Relaxed structures: ZnSiN2

In ZnSiN2, one N atom in 18 (next to 3 Si and 1 Zn) was replaced by C, O or Ge. All runs used one cell of 36 atoms, in which the atoms and the lattice relaxed.

O substituting for N (next to 3 Si and 1 Zn) in ZnSiN2 (P3m1), 1 in 18, spin-polarized, relaxed in PBE:
{"group": "R3m", "cell": {"a": 9.288, "c": 15.792}, "sites": [["N", "3a", 0, 0, 0.6335], ["N", "3a", 0, 0, 0.9672], ["N", "9b", 0.1088, 0.5544, 0.78], ["N", "9b", 0.111, 0.222, 0.7805], ["N", "9b", 0.111, 0.5555, 0.1135], ["N", "18c", 0.0005, 0.3352, 0.3], ["O", "3a", 0, 0, 0.301], ["Si", "9b", 0.102, 0.551, 0.0087], ["Si", "9b", 0.1104, 0.5552, 0.6746], ["Si", "9b", 0.111, 0.5555, 0.3417], ["Zn", "3a", 0, 0, 0.1586], ["Zn", "3a", 0, 0, 0.4981], ["Zn", "3a", 0, 0, 0.8319], ["Zn", "18c", 0.0002, 0.3332, 0.8321]]}

Ge substituting for N (next to 3 Si and 1 Zn) in ZnSiN2 (P3m1), 1 in 18, spin-polarized, relaxed in PBE:
{"group": "R3m", "cell": {"a": 9.364, "c": 16.093}, "sites": [["Ge", "3a", 0, 0, 0.2806], ["N", "3a", 0, 0, 0.6378], ["N", "3a", 0, 0, 0.9655], ["N", "9b", 0.1006, 0.5503, 0.7746], ["N", "9b", 0.1013, 0.5506, 0.1197], ["N", "9b", 0.1101, 0.555, 0.4486], ["N", "18c", 0.0041, 0.3442, 0.3022], ["Si", "9b", 0.0893, 0.5446, 0.0141], ["Si", "9b", 0.1072, 0.5536, 0.6712], ["Si", "9b", 0.1107, 0.5553, 0.343], ["Zn", "3a", 0, 0, 0.1411], ["Zn", "3a", 0, 0, 0.4912], ["Zn", "3a", 0, 0, 0.8302], ["Zn", "18c", 0.0001, 0.3287, 0.1678]]}
